Tetragonal TaNiCo2 from first principles

This crystal was built from TaRuCo2 (P4/mmm; itself made from TaCo3 by substitution) by replacing Ru by Ni.

How was it computed?
Structure relaxed by PBE in the program Quantum ESPRESSO. Also run on that structure: TPSS (VASP). Relaxed separately: the machine-learned potential SevenNet-l3i5 and BLYP (VASP).

Computing times, on virtual CPUs of a shared server
Method | k-points | One run
PBE (Quantum ESPRESSO) | 10×10×10 | 96 s on 8 CPUs
BLYP (VASP) | 10×10×10 | not given
TPSS (VASP) | 10×10×10 | not given
SevenNet-l3i5 | n/a | under 1 s on 1 CPU
One run is the wall time to compute the 4-atom cell from scratch, at fixed geometry with those k-points, plus any analysis of its bands, orbitals and charges, which differs between methods.

The density of states is a broadened average over interpolated bands, and can be 20% or more from the value at the Fermi level itself. The Fermi velocity is from interpolated bands, which at times puts it 10 to 20% too low. Bulk TaNiCo2 was computed with parallel spins. At its relaxed geometry under PBE, the lower of two antiparallel starts ends about 20 meV per magnetic atom higher, and no other order was tried.

Where are the atoms?
Tetragonal, P4/mmm (No. 123), with a = 3.691 Å, c = 3.560 Å
Co 2e (0, 1/2, 1/2)
Ni 1c (1/2, 1/2, 0)
Ta 1a (0, 0, 0)

What is known of its stability?
At 0 K, SevenNet-l3i5 finds no imaginary vibration in a supercell of 32 atoms.

What does the calculation predict?
Property | PBE | SevenNet-l3i5 | TPSS | BLYP
Formation energy (eV/atom) | −0.259 | −0.277 | n/a | −0.276
Spin moment per atom (μB) | 0.20 | n/a | 0.21 | 0.20
Volume per atom (Å³) | 12.13 | 12.22 | n/a | 12.67
Bulk modulus (GPa) | n/a | 249 | n/a | n/a
Density of states at E_F (states/eV per atom) | 0.59 | n/a | 0.45 | 0.60
Mean Fermi velocity (10⁵ m/s) | 2.4 | n/a | 2.7 | 2.4

It has no band gap in PBE, and the states at the Fermi level are mainly Co d.